Relaxed structures: SiN2

The amount of Pt in SiN2 was varied, by putting it in place of one Si atom in cells of 24 and 12 atoms. In each cell the atoms and the lattice relaxed.

Pt substituting for Si in SiN2 (Pa-3), 12.5% Pt, relaxed in HSE06 (VASP):
{"group": "R-3", "cell": {"a": 6.335, "c": 15.489}, "sites": [["N", "6c", 0, 0, 0.2017], ["N", "6c", 0, 0, 0.2966], ["N", "18f", 0.0399, 0.7729, 0.5671], ["N", "18f", 0.0422, 0.758, 0.0706], ["Pt", "3a", 0, 0, 0], ["Si", "3b", 0, 0, 0.5], ["Si", "9d", 0, 0.5, 0.5], ["Si", "9e", 0, 0.5, 0]]}

Pt substituting for Si in SiN2 (Pa-3), 12.5% Pt, relaxed in PBEsol (Quantum ESPRESSO):
{"group": "R-3", "cell": {"a": 6.365, "c": 15.569}, "sites": [["N", "6c", 0, 0, 0.2018], ["N", "6c", 0, 0, 0.2965], ["N", "18f", 0.0398, 0.7729, 0.5671], ["N", "18f", 0.0425, 0.7586, 0.0705], ["Pt", "3a", 0, 0, 0], ["Si", "3b", 0, 0, 0.5], ["Si", "9d", 0, 0.5, 0.5], ["Si", "9e", 0, 0.5, 0]]}

Pt substituting for Si in SiN2 (Pa-3), 12.5% Pt, relaxed in r2SCAN (VASP):
{"group": "R-3", "cell": {"a": 6.369, "c": 15.572}, "sites": [["N", "6c", 0, 0, 0.2012], ["N", "6c", 0, 0, 0.297], ["N", "18f", 0.0389, 0.7725, 0.567], ["N", "18f", 0.0411, 0.7567, 0.0706], ["Pt", "3a", 0, 0, 0], ["Si", "3b", 0, 0, 0.5], ["Si", "9d", 0, 0.5, 0.5], ["Si", "9e", 0, 0.5, 0]]}

Pt substituting for Si in SiN2 (Pa-3), 25% Pt, relaxed in HSE06 (VASP):
{"group": "R-3", "cell": {"a": 6.419, "c": 7.831}, "sites": [["N", "6c", 0, 0, 0.4053], ["N", "18f", 0.0423, 0.2814, 0.8597], ["Pt", "3a", 0, 0, 0], ["Si", "9e", 0, 0.5, 0]]}

Pt substituting for Si in SiN2 (Pa-3), 25% Pt, relaxed in PBEsol (Quantum ESPRESSO):
{"group": "R-3", "cell": {"a": 6.446, "c": 7.871}, "sites": [["N", "6c", 0, 0, 0.4055], ["N", "18f", 0.0424, 0.2811, 0.8599], ["Pt", "3a", 0, 0, 0], ["Si", "9e", 0, 0.5, 0]]}

Pt substituting for Si in SiN2 (Pa-3), 25% Pt, relaxed in r2SCAN (VASP):
{"group": "R-3", "cell": {"a": 6.455, "c": 7.876}, "sites": [["N", "6c", 0, 0, 0.4044], ["N", "18f", 0.0414, 0.2817, 0.8596], ["Pt", "3a", 0, 0, 0], ["Si", "9e", 0, 0.5, 0]]}
